Crystal record: Sc4C3N (Pm-3m)

Sc4C3N was built from NbN (Fm-3m) by replacing Nb by Sc, then replacing 75% of the N by C in an ordered pattern.

The geometry is from PBE (420 eV cutoff) under symmetry constraints. Values from the machine-learned potential MACE-MPA-0 and r2SCAN+D3(BJ) follow a separate relaxation.

Computing times, on virtual CPUs of a shared Intel Xeon (Granite Rapids) server
Method | k-points | One run
PBE | 8×8×8 | 18 s on 1 CPU
r2SCAN+D3(BJ) | 8×8×8 | 18 s on 1 CPU
MACE-MPA-0 | n/a | under 1 s on 1 CPU
One run is the wall time to compute the 8-atom cell from scratch, at fixed geometry with those k-points, plus any analysis of its bands, orbitals and charges, which differs between methods.

The density of states is a broadened average over interpolated bands, and can be 20% or more from the value at the Fermi level itself. The formation energy's elemental references include diamond-cubic C.

Property | PBE | MACE-MPA-0 | r2SCAN+D3(BJ)
Formation energy (eV/atom) | −0.608 | −0.592 | −0.800
Volume per atom (Å³) | 12.48 | 12.59 | 12.28
Bulk modulus (GPa) | 162 | 155 | 175
Density of states within 0.4 eV of E_F (states/eV per atom) | 0.60 | n/a | 0.56
Shear modulus (GPa) | 90 | 77 | 94
Debye temperature from elasticity (K) | 692 | 644 | 708

It has no band gap in PBE, and the states at the Fermi level are mainly C p and Sc d.

At 0 K, PBE finds no imaginary vibration at the zone centre. Its PBE energy of mixing from ScN and ScC in the Fm-3m structure is +25 meV/atom.

data_Sc4C3N
_symmetry_space_group_name_H-M 'Pm-3m'
_symmetry_Int_Tables_number 221
_cell_length_a 4.639
_cell_length_b 4.639
_cell_length_c 4.639
_cell_angle_alpha 90
_cell_angle_beta 90
_cell_angle_gamma 90
loop_
_atom_site_label
_atom_site_fract_x
_atom_site_fract_y
_atom_site_fract_z
C1 0 0 0.5
N1 0.5 0.5 0.5
Sc1 0 0.5 0.5
Sc2 0 0 0